Orthorhombic RbVSiO4 from first principles

The starting structure is that of RbAlSiO4 (Pna21), with Al replaced by V.

VASP relaxed the atoms and the lattice in PBE+U, with PBE PAW potentials (O, Si, V_pv, Rb_sv), a 520 eV cutoff, Gaussian smearing of 0.05 eV, U = 3.25 eV on V d and 3×3×4 k-points along the computed cell's own vectors. r2SCAN was run once at that geometry, with no U, from the same starting spins. The spins are collinear and spin–orbit coupling is left out, so no moment has an orbital part. An atom's moment is the part within a sphere round it, so the atoms' moments needn't add up to the cell's. In a test, such moments on V to Ni lay typically 0.2 to 0.4 μB from measured ordered moments. In a test, a search of spin orders like the one below ended with antiparallel spins for three in four known antiferromagnets, and with parallel ones for seven in eight ferromagnets.

Computing times, on virtual CPUs of a shared Intel Xeon server
Method | k-points | Work | Runs | Total CPU time
PBE+U (VASP) | 3×3×4 | 1 cell of 28 atoms, relaxed | 5 | 3.1 h
r2SCAN (VASP) | 3×3×4 | 1 cell of 28 atoms, fixed geometry | 1 | 81 min
A total includes any relaxation, mostly from another method's geometry, and further runs for band edges, spin states, other properties or references, whose cells and meshes can differ.

A machine-learned potential finds that the relaxed structure, once disturbed, distorts and gains about 9 meV per atom or more. The PBE+U formation energy is against the pure elements, each relaxed by the same method but with no U on V. It includes the fitted corrections of Wang et al. (2021) that the Materials Project uses: −0.687 eV for each O and −1.700 eV for each V. In a test on known compounds, such values lay typically 0.05 eV per atom from measured enthalpies, and over 0.18 in one case of ten. It doesn't show whether the crystal is stable against other compounds.

Net spin moment of the 28-atom cell: PBE+U gives 8.00 μB, r2SCAN gives 8.00 μB
Formation energy: PBE+U gives −2.749 eV/atom
Volume: PBE+U gives 17.38 Å³ per atom

In PBE+U the state given has parallel spins, and a gap at the computed k-points. Its spins started with sizes of 3 μB on V. The crystal was first relaxed from a start with parallel spins, and two other patterns of signs were then tried at that geometry. The first state is the one given. The nearest other had antiparallel spins that cancel, and lay 1 meV per atom of V above it. So small a difference leaves the true order open. The relaxation kept the symmetry of the atoms and their starting spins. Any distortions of under 0.02 Å were then averaged out.

The crystal is orthorhombic, Pna21 (No. 33), with a = 9.060 Å, b = 9.667 Å, c = 5.555 Å. These and the sites are of the conventional cell, and the computed one has 28 atoms.

Element | Site | Position | Spin moment in PBE+U (μB) | Spin moment in r2SCAN (μB)
O | 4a | 0.2532, 0.2397, 0.1108 | 0.00 | 0.01
O | 4a | 0.2339, 0.4694, 0.7021 | 0.00 | 0.01
O | 4a | 0.2317, 0.5540, 0.2416 | 0.00 | 0.00
O | 4a | 0.0219, 0.0821, 0.0031 | 0.00 | 0.01
Si | 4a | 0.2018, 0.0867, 0.0126 | 0.01 | 0.01
V | 4a | 0.3130, 0.4216, 0.0141 | 1.87 | 1.82
Rb | 4a | 0.0045, 0.3006, 0.4833 | 0.00 | 0.00